Crystal record: NbIr2Co (Amm2)

This crystal was modelled from MoIr2Co (Amm2) by replacing Mo by Nb.

Method
Structure relaxed by r2SCAN in a DFT program. Relaxed separately: the hybrid HSE06, PBEsol and the machine-learned potential MACE-MPA-0.

Computing times, on virtual CPUs of a shared AMD EPYC server
Method | k-points | One run
r2SCAN | 8×7×7 | 1.8 min on 1 CPU
PBEsol | 8×7×7 | 62 s on 1 CPU
HSE06 | 7×6×6 | 91 s on 4 CPUs
MACE-MPA-0 | n/a | under 1 s on 1 CPU
One run is the wall time to compute the 8-atom cell from scratch, at fixed geometry with those k-points, plus any analysis of its bands, orbitals and charges, which differs between methods.

The properties listed below are for a state with no moment on Co. HSE06 tends to make a metal's bands too wide and its moments too large, so a GGA is often nearer to measurement. The density of states is a broadened average over interpolated bands, and can be 20% or more from the value at the Fermi level itself.

Properties
Property | r2SCAN | HSE06 | PBEsol | MACE-MPA-0
Formation energy (eV/atom) | −0.444 | −0.404 | −0.475 | −0.425
Volume per atom (Å³) | 13.96 | 13.80 | 13.77 | 14.27
Bulk modulus (GPa) | 308 | n/a | 315 | 295
Density of states at E_F (states/eV per atom) | 0.55 | 0.29 | 0.59 | n/a
Shear modulus (GPa) | 166 | n/a | 171 | 136
Debye temperature from elasticity (K) | 444 | n/a | 449 | 405
Highest phonon at Γ (cm⁻¹) | n/a | n/a | 245 | 202

It has no band gap in r2SCAN, and the states at the Fermi level are mainly Co d and Ir d. It has none in HSE06 either.

Stability
At 0 K, PBEsol finds no imaginary vibration at the zone centre.

Structure
The crystal is orthorhombic (Amm2). Its primitive cell in POSCAR format:
NbIr2Co
1.0
4.3465 0 0
0 2.7316 4.7028
0 -2.7316 4.7028
Co Nb Ir
2 2 4
Direct
0 0.4914 0.0093
0 0.0093 0.4914
0 0.9994 0.9994
0.5 0.6686 0.6686
0 0.4973 0.4973
0.5 0.1698 0.1698
0.5 0.1641 0.656
0.5 0.656 0.1641